Computed properties of Cd3Sn3S4Se2 (P3m1)

This crystal was modelled from Pb3Sn3S4Se2 (P3m1; itself made from PbS by substitution) by replacing Pb by Cd.

Structure relaxed by PBEsol in our DFT code. Relaxed separately: the machine-learned potential PET-OMat-S, r2SCAN (our DFT code) and LDA (VASP).

Computing times, on virtual CPUs of a shared AMD EPYC server
Method | k-points | One run
PBEsol (our DFT code) | 9×9×2 | 60 s on 1 CPU
LDA (VASP) | 9×9×2 | not given
r2SCAN (our DFT code) | 9×9×2 | 60 s on 1 CPU
mBEEF (VASP) | 9×9×2 | not given
HSE06 (VASP) | 8×8×2 | not given
HSE12s (VASP) | 5×5×1 | not given
PET-OMat-S | n/a | under 1 s on 1 CPU
One run is the wall time to compute the 12-atom cell from scratch, at fixed geometry with those k-points, plus any analysis of its bands, orbitals and charges, which differs between methods. HSE06 (VASP) takes its exact exchange from every second k-point along each axis.

The formation energy's elemental references include the S8 molecule.

The crystal is trigonal (P3m1). Its primitive cell in POSCAR format:
Cd3Sn3S4Se2
1.0
0 3.4531 1.9937
0 -3.4531 1.9937
19.567 0 0
S Se Sn Cd
4 2 3 3
Direct
0.6667 0.3333 0.103
0 0 0.2544
0.3333 0.6667 0.4086
0 0 0.7453
0.6667 0.3333 0.5664
0.3333 0.6667 0.9244
0 0 0.0175
0.3333 0.6667 0.6579
0.6667 0.3333 0.8307
0.3333 0.6667 0.179
0.6667 0.3333 0.3305
0 0 0.4823

Sn has 3 S at 2.85 to 2.87 and 3 Se at 2.92 to 2.94 Å.

Property | PBEsol | PET-OMat-S | r2SCAN | LDA
Formation energy (eV/atom) | −0.488 | −0.452 | −0.551 | −0.525
Volume per atom (Å³) | 22.45 | 23.78 | 23.22 | 21.92
Bulk modulus (GPa) | 69 | 56 | 66 | n/a
Shear modulus (GPa) | 29 | 20 | 29 | n/a
Debye temperature from elasticity (K) | 258 | 219 | 259 | n/a
Highest TO phonon at Γ (cm⁻¹) | 240 | 228 | 249 | n/a

It has no band gap in PBEsol. It has none in HSE06 either.

At 0 K, PBEsol finds no imaginary vibration at the zone centre, though PET-OMat-S finds it unstable, with imaginary vibration in a supercell of 48 atoms (down to 35i cm⁻¹).